Relaxed structures: FeAlO2Cl2

In a sheet of FeAlO2Cl2, every Al atom was replaced by Sc, Ga or In. Each began in the structure of FeAlO2Cl2, and the atoms and the in-plane lattice relaxed within its symmetry.

A sheet of FeAlO2Cl2, spin-polarized, not the ground state, relaxed in PBEsol (VASP):
6
Lattice="3.6944 0 0 0 3.1804 0 0 0 18.1119" pbc="T T F"
Cl 1.847 1.59 6.502
Al 1.847 0 8.166
O 0 0 8.547
O 1.847 1.59 9.368
Fe 0 1.59 9.906
Cl 0 0 11.611

A sheet of FeScO2Cl2, spin-polarized, not the ground state, relaxed in PBEsol (VASP):
6
Lattice="3.8987 0 0 0 3.3535 0 0 0 18.4022" pbc="T T F"
Cl 1.949 1.677 6.431
Sc 1.949 0 8.256
O 0 0 8.846
O 1.949 1.677 9.559
Fe 0 1.677 10.068
Cl 0 0 11.754

A sheet of FeGaO2Cl2, spin-polarized, not the ground state, relaxed in PBEsol (VASP):
6
Lattice="3.7451 0 0 0 3.2486 0 0 0 18.2612" pbc="T T F"
Cl 1.873 1.624 6.492
Ga 1.873 0 8.172
O 0 0 8.66
O 1.873 1.624 9.489
Fe 0 1.624 9.999
Cl 0 0 11.687

A sheet of FeInO2Cl2, spin-polarized, relaxed in PBEsol (VASP):
6
Lattice="3.9274 0 0 0 3.3992 0 0 0 18.4642" pbc="T T F"
Cl 1.964 1.7 6.369
In 1.964 0 8.209
O 0 0 8.89
O 1.964 1.7 9.665
Fe 0 1.7 10.151
Cl 0 0 11.812

A sheet of FeGaO2Cl2, held on the lattice of FeAlO2Cl2, spin-polarized, relaxed in PBEsol (VASP):
6
Lattice="3.6942 0 0 0 3.1789 0 0 0 18.1119" pbc="T T F"
Cl 1.847 1.589 6.402
Ga 1.847 0 8.093
O 0 0 8.57
O 1.847 1.589 9.479
Fe 0 1.589 9.934
Cl 0 0 11.623
